Zr3Ru3Ge2Si (P-62m)

Zr3Ru3Ge2Si was derived from Hf3Ru3Ge2Si (P-62m) by replacing Hf by Zr.

How was it computed?
The geometry is from r2SCAN (our DFT code, 500 eV cutoff) under symmetry constraints. Values from the hybrid HSE06 (our DFT code), PBEsol (Quantum ESPRESSO) and the machine-learned potential MACE-MPA-0 follow a separate relaxation.

Computing times, on virtual CPUs of a shared Intel Xeon server
Method | k-points | One run
r2SCAN (our DFT code) | 5×5×9 | 90 s on 1 CPU
r2SCAN (VASP) | 5×5×9 | not given
PBEsol (Quantum ESPRESSO) | 5×5×9 | not given
MVS (VASP) | 5×5×9 | not given
r2SCAN+SOC (our DFT code) | 5×5×9 | 2.6 min on 2 CPUs
HSE06 (our DFT code) | 5×5×9 | 2.8 min on 6 CPUs
HISS (our DFT code) | 5×5×9 | 3 min on 6 CPUs
MACE-MPA-0 | n/a | under 1 s on 1 CPU
One run is the wall time to compute the 9-atom cell from scratch, at fixed geometry with those k-points, plus any analysis of its bands, orbitals and charges, which differs between methods.

A machine-learned potential finds that this structure, once disturbed, distorts and gains at least 6 meV per atom. HSE06 tends to make a metal's bands too wide and its moments too large, so a GGA is often nearer to measurement. The density of states is a broadened average over interpolated bands, and can be 20% or more from the value at the Fermi level itself.

Where are the atoms?
The crystal is hexagonal (P-62m). Its primitive cell in extended XYZ format, in Å:
9
Lattice="6.7703 0 0 -3.3851 5.8632 0 0 0 3.6837" pbc="T T T"
Si 0 0 0
Ge 3.385 1.954 1.842
Ge 0 3.909 1.842
Ru -0.812 1.406 1.842
Ru 1.623 0 1.842
Ru 2.573 4.457 1.842
Zr -2 3.464 0
Zr 4 0 0
Zr 1.385 2.399 0

What does the calculation predict?
Formation energy (eV/atom): r2SCAN gives −0.939, HSE06 gives −1.041, PBEsol gives −0.920, MACE-MPA-0 gives −0.870
Volume per atom (Å³): r2SCAN gives 16.25, HSE06 gives 16.04, PBEsol gives 15.92, MACE-MPA-0 gives 16.39
Bulk modulus (GPa): MACE-MPA-0 gives 205
Density of states within 0.4 eV of E_F (states/eV per atom): r2SCAN gives 0.44, HSE06 gives 0.33, PBEsol gives 0.49

It has no band gap in r2SCAN, and the states at the Fermi level are mainly Zr d and Ru d. It has none in HSE06 or HISS either.

What is known of its stability?
At 0 K, MACE-MPA-0 finds it unstable, with imaginary vibration in a supercell of 72 atoms (down to 78i cm⁻¹).